Computed properties of In3B3Sb5As (P3m1)

This crystal was modelled from In3B3P5As (P3m1; itself made from BP by substitution) by replacing P by Sb.

Structure relaxed by PBE in the program VASP. Relaxed separately: the machine-learned potential PET-OMAD-S.

Computing times, on virtual CPUs of a shared server
Method | k-points | One run
PBE (VASP) | 9×9×2 | 3.7 min on 2 CPUs
HSE06 (VASP) | 5×5×1 | 10 min on 6 CPUs
PET-OMAD-S | n/a | under 1 s on 1 CPU
One run is the wall time to compute the 12-atom cell from scratch, at fixed geometry with those k-points, plus any analysis of its bands, orbitals and charges, which differs between methods.

An atom moved by 1.1 Å as the cell relaxed, so its bonds may not be those that it was built with. The cell's proportions changed by 51% as it relaxed. A machine-learned potential finds that this structure, once disturbed, distorts and gains at least 42 meV per atom. The density of states is a broadened average over interpolated bands, and can be 20% or more from the value at the Fermi level itself.

Method | Formation energy (eV/atom) | Volume per atom (Å³) | Density of states within 0.4 eV of E_F (states/eV per atom)
PBE | 0.288 | 24.05 | 0.42
PET-OMAD-S | 0.285 | 22.74 | n/a

It has no band gap in PBE.

At 0 K, PET-OMAD-S finds a vibration that is very soft or unstable. In PBE it is unstable against its elements.

The crystal is trigonal (P3m1). Its primitive cell in extended XYZ format, in Å:
12
Lattice="3.4927 0 0 -1.7464 3.0248 0 0 0 27.3185" pbc="T T T"
B 0 2.017 0.376
B 1.746 1.008 12.681
B 0 2.017 9.922
Sb 1.746 1.008 8.96
Sb 0 2.017 2.62
Sb 1.746 1.008 14.995
Sb 1.746 1.008 26.814
Sb 0 2.017 21.167
As 0 2.017 11.999
In 1.746 1.008 5.844
In 1.746 1.008 23.715
In 0 2.017 17.989